Computed properties of Sr2Fe2CP2 (C2/m)

The starting structure is a calculated one from the Alexandria database (agm004545446).

How was it computed?
Structure relaxed by r2SCAN in the program VASP. Relaxed separately: PBEsol (GPAW) and the machine-learned potential PET-OMat-S.

Computing times, on virtual CPUs of a shared Intel Xeon server
Method | k-points | One run
r2SCAN (VASP) | 11×11×7 | not given
r2SCAN (GPAW) | 11×11×7 | 15 min on 8 CPUs
PBEsol (GPAW) | 11×11×7 | 4.3 min on 8 CPUs
MS-B86bl (VASP) | 11×11×7 | not given
revTPSS (VASP) | 11×11×7 | not given
PET-OMat-S | n/a | under 1 s on 1 CPU
PBEsol+DMFT (w2dynamics) | 10×10×10 | not given
One run is the wall time to compute the 7-atom cell from scratch, at fixed geometry with those k-points, plus any analysis of its bands, orbitals and charges, which differs between methods. DMFT's k-points and times are for primitive cells, which can have fewer atoms, and one run covers its bands and all the iterations of its loop.

The properties listed below are for a state with no moment on Fe. The formation energy's elemental references include diamond-cubic C and orthorhombic P. The density of states is a broadened average over interpolated bands, and can be 20% or more from the value at the Fermi level itself.

Where are the atoms?
Monoclinic, C2/m (No. 12), with a = 10.756 Å, b = 3.849 Å, c = 7.050 Å, β = 123.6°
C 2a (0, 0, 0)
P 4i (0.2008, 0, 0.767)
Fe 4i (0.1844, 0, 0.065)
Sr 4i (0.5581, 0, 0.316)

What does the calculation predict?
Property | Method and value
Formation energy (eV/atom) | r2SCAN gives −0.600, PBEsol gives −0.676, PET-OMat-S gives −0.651
Volume per atom (Å³) | r2SCAN gives 17.36, PBEsol gives 16.95, PET-OMat-S gives 17.52
Bulk modulus (GPa) | PET-OMat-S gives 76
Density of states at E_F (states/eV per atom) | r2SCAN gives 0.53, PBEsol gives 0.57

It has no band gap in r2SCAN, and the states at the Fermi level are mainly Fe d. Dynamical mean-field theory (PBEsol+DMFT in w2dynamics; U = 6.6 eV and J = 0.82 eV on Fe d; a static U of 2 eV on P p) describes the paramagnet at 600 K. Such results depend on U and J, and some true Mott insulators stay metals. The paramagnet is a Fermi liquid. It has a mass enhancement of 1.2 and no large unscreened d moment.

What is known of its stability?
At 0 K, PET-OMat-S finds no imaginary vibration in a supercell of 56 atoms.